Relaxed structures: Ta5Si3

One point defect at a time was put into Ta5Si3: Si vacancy; Si-on-Ta antisite (8-fold site); N interstitial. The perfect cell has 32 atoms. Its lattice was held, and the atoms relaxed.

A neutral Si vacancy in Ta5Si3 (P63/mcm), 32-atom cell, relaxed in PBE (Quantum ESPRESSO):
{"group": "Amm2", "cell": {"a": 10.541, "b": 13.025, "c": 7.52}, "sites": [["Si", "2b", 0.5, 0, 0.3988], ["Si", "4c", 0.2497, 0, 0.604], ["Si", "4d", 0, 0.1982, 0.8038], ["Si", "4e", 0.5, 0.1959, 0.8059], ["Si", "8f", 0.2454, 0.1999, 0.1997], ["Ta", "2a", 0, 0, 0.7349], ["Ta", "2b", 0.5, 0, 0.7555], ["Ta", "4c", 0.2688, 0, 0.2219], ["Ta", "4d", 0, 0.1191, 0.1267], ["Ta", "4e", 0.5, 0.1285, 0.1309], ["Ta", "8f", 0.1237, 0.1608, 0.498], ["Ta", "8f", 0.2459, 0.1201, 0.8837], ["Ta", "8f", 0.3746, 0.1668, 0.5008]]}

A neutral Si-on-Ta antisite (8-fold site) in Ta5Si3 (P63/mcm), 32-atom cell, relaxed in PBE (Quantum ESPRESSO):
{"group": "P312", "cell": {"a": 7.52, "c": 10.541}, "sites": [["Si", "1e", "2/3", "1/3", 0], ["Si", "6l", 0.0034, 0.4001, 0.8749], ["Si", "6l", 0.3963, 0.0027, 0.3751], ["Ta", "1c", "1/3", "2/3", 0], ["Ta", "1d", "1/3", "2/3", 0.5], ["Ta", "1f", "2/3", "1/3", 0.5], ["Ta", "2h", "1/3", "2/3", 0.2522], ["Ta", "2i", "2/3", "1/3", 0.2369], ["Ta", "6l", 0.0018, 0.2491, 0.6293], ["Ta", "6l", 0.2367, 0.0011, 0.1261]]}

A neutral N interstitial in Ta5Si3 (P63/mcm), 32-atom cell, relaxed in PBE (Quantum ESPRESSO):
{"group": "P-31m", "cell": {"a": 7.52, "c": 10.541}, "sites": [["N", "1b", 0, 0, 0.5], ["Si", "6k", 0, 0.3958, 0.8778], ["Si", "6k", 0, 0.401, 0.3694], ["Ta", "2c", "1/3", "2/3", 0], ["Ta", "2d", "1/3", "2/3", 0.5], ["Ta", "4h", "1/3", "2/3", 0.249], ["Ta", "6k", 0, 0.2404, 0.6216], ["Ta", "6k", 0, 0.2453, 0.1276]]}
